Relaxed structures: ZnIn2S4

One point defect at a time was put into a sheet of ZnIn2S4: S vacancy (next to 3 Zn); Zn vacancy. The perfect cell has 28 atoms. Its lattice was held, and the atoms relaxed.

A sheet of ZnIn2S4, relaxed in PBEsol (VASP):
28
Lattice="7.7218 0 0 -3.8609 6.6873 0 0 0 22.4727" pbc="T T F"
S 0 0 6.476
S 3.861 0 6.476
S -1.93 3.344 6.476
S 1.93 3.344 6.476
In 1.93 1.115 7.614
In 5.791 1.115 7.614
In 0 4.458 7.614
In 3.861 4.458 7.614
S 1.93 1.115 10.019
S 5.791 1.115 10.019
S 0 4.458 10.019
S 3.861 4.458 10.019
In 0 2.229 11.595
In 3.861 2.229 11.595
In -1.93 5.573 11.595
In 1.93 5.573 11.595
S 0 0 12.817
S 3.861 0 12.817
S -1.93 3.344 12.817
S 1.93 3.344 12.817
Zn 0 0 15.541
Zn 3.861 0 15.541
Zn -1.93 3.344 15.541
Zn 1.93 3.344 15.541
S 0 2.229 15.905
S 3.861 2.229 15.905
S -1.93 5.573 15.905
S 1.93 5.573 15.905

A neutral S vacancy (next to 3 Zn) in a sheet of ZnIn2S4, 28-atom cell, spin-polarized, relaxed in PBEsol (VASP):
27
Lattice="7.7218 0 0 -3.8609 6.6873 0 0 0 22.4727" pbc="T T F"
S 0 0.007 6.497
S 3.861 0 6.515
S -1.925 3.34 6.497
S 1.925 3.34 6.497
In 1.924 1.119 7.623
In 5.798 1.119 7.623
In 0 4.45 7.623
In 3.861 4.458 7.639
S 1.949 1.104 10.069
S 5.773 1.104 10.069
S 0 4.479 10.069
S 3.861 4.458 10.107
In 0 2.229 11.491
In 3.861 2.24 11.605
In -1.94 5.567 11.605
In 1.94 5.567 11.605
S 0 0.027 12.938
S 3.861 0 12.886
S -1.907 3.33 12.938
S 1.907 3.33 12.938
Zn 3.861 0 15.245
Zn 2.389 3.608 15.18
Zn 5.333 3.608 15.18
Zn 3.861 6.158 15.18
S 3.861 2.177 16.095
S -1.885 5.599 16.095
S 1.885 5.599 16.095

A neutral S vacancy (next to 3 Zn) in a sheet of ZnIn2S4, 28-atom cell, spin-polarized, relaxed in LDA (CP2K) (doubtful):
27
Lattice="7.6538 0 0 -3.8269 6.6284 0 0 0 22.4727" pbc="T T F"
S 0 0.002 6.49
S -1.911 3.313 6.49
S 1.911 3.313 6.49
S 3.827 0 6.63
In 1.87 1.13 7.653
In 5.784 1.13 7.653
In 0 4.369 7.653
In 3.827 4.419 7.658
S 1.943 1.088 10.086
S 5.711 1.088 10.086
S 3.827 4.419 10.124
S 0 4.453 10.086
In 0 2.209 11.449
In 3.827 2.231 11.621
In -1.932 5.513 11.621
In 1.932 5.513 11.621
S 3.827 0 12.879
S 0 0.055 12.934
S -1.866 3.287 12.934
S 1.866 3.287 12.934
Zn 3.827 0 15.207
Zn 2.355 3.569 15.152
Zn 5.299 3.569 15.152
Zn 3.827 6.119 15.152
S 3.827 2.155 16.05
S -1.866 5.551 16.05
S 1.866 5.551 16.05

A neutral Zn vacancy in a sheet of ZnIn2S4, 28-atom cell, spin-polarized, relaxed in PBEsol (VASP):
27
Lattice="7.7218 0 0 -3.8609 6.6873 0 0 0 22.4727" pbc="T T F"
S 0 0 6.482
S -1.926 3.346 6.483
S 1.926 3.346 6.483
S 0 6.682 6.483
In 1.932 1.116 7.614
In 5.79 1.116 7.614
In 0 4.458 7.639
In 3.861 4.456 7.614
S 1.935 1.117 10.02
S 5.786 1.117 10.02
S 0 4.458 10.04
S 3.861 4.452 10.02
In 0 2.199 11.6
In 3.861 2.229 11.604
In -1.957 5.588 11.6
In 1.957 5.588 11.6
S -1.925 3.347 12.811
S 1.925 3.347 12.811
S 0 6.681 12.811
S 0 0 12.863
Zn -1.919 3.35 15.413
Zn 1.919 3.35 15.413
Zn 0 6.674 15.413
S 3.861 2.229 15.777
S 0 2.359 16.003
S -1.818 5.508 16.003
S 1.818 5.508 16.003
